Hexagonal Gd3Ru6B2Sn2 from first principles

The starting structure is that of Rh6B2Sn5 (P-62m), with the Sn on one of its sites replaced by Gd, and Rh replaced by Ru.

VASP relaxed the atoms and the lattice in PBE+U, with PBE PAW potentials (B, Ru_pv, Sn_d, Gd), a 520 eV cutoff, Gaussian smearing of 0.1 eV, U = 6 eV on Gd f and 5×5×5 k-points along the computed cell's own vectors. The spins are collinear and spin–orbit coupling is left out, so no moment has an orbital part. An atom's moment is the part within a sphere round it, so the atoms' moments needn't add up to the cell's. In a test, a search of spin orders like the one below ended with antiparallel spins for three in four known antiferromagnets, and with parallel ones for seven in eight ferromagnets.

Computing times, on virtual CPUs of a shared Intel Xeon server
Method | k-points | Work | Runs | Total CPU time
PBE+U (VASP) | 5×5×5 | 1 cell of 13 atoms, relaxed | 6 | 20 h
A total includes any relaxation, mostly from another method's geometry, and further runs for band edges, spin states, other properties or references, whose cells and meshes can differ.

The PBE+U formation energy is against the pure elements, each relaxed by the same method, and has no fitted corrections. In a test on known compounds, such values lay typically 0.05 eV per atom from measured enthalpies, and over 0.18 in one case of ten. It doesn't show whether the crystal is stable against other compounds.

The crystal is hexagonal, P-62m (No. 189), with a = 6.983 Å, c = 5.621 Å. These and the sites are of the conventional cell, and the computed one has 13 atoms.

Element | Site | Position | Spin moment in PBE+U (μB)
B | 1b | 0, 0, 1/2 | 0.02
B | 1a | 0, 0, 0 | 0.00
Ru | 6i | 0, 0.2354, 0.2688 | −0.16
Sn | 2d | 1/3, 2/3, 1/2 | −0.01
Gd | 3f | 0, 0.5908, 0 | 6.92

Net spin moment of the 13-atom cell: PBE+U gives 20.75 μB
Formation energy: PBE+U gives −0.164 eV/atom
Volume: PBE+U gives 18.26 Å³ per atom

In PBE+U the state given has parallel spins, and no gap or one of under 0.1 eV. Its spins started with sizes of 7 μB on Gd. The crystal was first relaxed from a start with parallel spins, and two other patterns of signs were then tried at that geometry. The first state is the one given. The nearest other had antiparallel spins that cancel, and lay 5 meV per atom of Gd above it. So small a difference leaves the true order open. The relaxation kept the symmetry of the atoms and their starting spins. Any distortions of under 0.02 Å were then averaged out.